Relaxed structures: RbAgS

In RbAgS, every Rb atom was replaced by Na, Cs or Tl. Each began in the structure of RbAgS, and the atoms and the lattice relaxed within its symmetry.

RbAgS (P-6m2), relaxed in PBEsol (VASP):
{"group": "P-6m2", "cell": {"a": 4.305, "c": 4.898}, "sites": [["Ag", "1d", "1/3", "2/3", 0.5], ["Rb", "1a", 0, 0, 0], ["S", "1f", "2/3", "1/3", 0.5]]}

RbAgS (P-6m2), relaxed in MS0 (VASP):
{"group": "P-6m2", "cell": {"a": 4.374, "c": 4.987}, "sites": [["Ag", "1d", "1/3", "2/3", 0.5], ["Rb", "1a", 0, 0, 0], ["S", "1f", "2/3", "1/3", 0.5]]}

NaAgS (P-6m2), unstable to distortion according to a learned potential, relaxed in PBEsol (VASP):
{"group": "P-6m2", "cell": {"a": 4.219, "c": 4.045}, "sites": [["Ag", "1d", "1/3", "2/3", 0.5], ["Na", "1a", 0, 0, 0], ["S", "1f", "2/3", "1/3", 0.5]]}

NaAgS (P-6m2), unstable to distortion according to a learned potential, relaxed in MS0 (VASP):
{"group": "P-6m2", "cell": {"a": 4.255, "c": 4.052}, "sites": [["Ag", "1d", "1/3", "2/3", 0.5], ["Na", "1a", 0, 0, 0], ["S", "1f", "2/3", "1/3", 0.5]]}

CsAgS (P-6m2), relaxed in PBEsol (VASP):
{"group": "P-6m2", "cell": {"a": 4.33, "c": 5.21}, "sites": [["Ag", "1d", "1/3", "2/3", 0.5], ["Cs", "1a", 0, 0, 0], ["S", "1f", "2/3", "1/3", 0.5]]}

CsAgS (P-6m2), relaxed in MS0 (VASP):
{"group": "P-6m2", "cell": {"a": 4.408, "c": 5.339}, "sites": [["Ag", "1d", "1/3", "2/3", 0.5], ["Cs", "1a", 0, 0, 0], ["S", "1f", "2/3", "1/3", 0.5]]}

TlAgS (P-6m2), relaxed in PBEsol (VASP):
{"group": "P-6m2", "cell": {"a": 4.274, "c": 4.392}, "sites": [["Ag", "1d", "1/3", "2/3", 0.5], ["S", "1f", "2/3", "1/3", 0.5], ["Tl", "1a", 0, 0, 0]]}

TlAgS (P-6m2), relaxed in MS0 (VASP):
{"group": "P-6m2", "cell": {"a": 4.33, "c": 4.503}, "sites": [["Ag", "1d", "1/3", "2/3", 0.5], ["S", "1f", "2/3", "1/3", 0.5], ["Tl", "1a", 0, 0, 0]]}

CsAgS (P-6m2), held on the lattice of RbAgS, relaxed in r2SCAN (VASP):
{"group": "P-6m2", "cell": {"a": 4.373, "c": 4.911}, "sites": [["Ag", "1d", "1/3", "2/3", 0.5], ["Cs", "1a", 0, 0, 0], ["S", "1f", "2/3", "1/3", 0.5]]}

CsAgS (P-6m2), held on the lattice of RbAgS, relaxed in PBEsol (VASP):
{"group": "P-6m2", "cell": {"a": 4.305, "c": 4.898}, "sites": [["Ag", "1d", "1/3", "2/3", 0.5], ["Cs", "1a", 0, 0, 0], ["S", "1f", "2/3", "1/3", 0.5]]}

CsAgS (P-6m2), held on the lattice of RbAgS, relaxed in MS0 (VASP):
{"group": "P-6m2", "cell": {"a": 4.374, "c": 4.988}, "sites": [["Ag", "1d", "1/3", "2/3", 0.5], ["Cs", "1a", 0, 0, 0], ["S", "1f", "2/3", "1/3", 0.5]]}
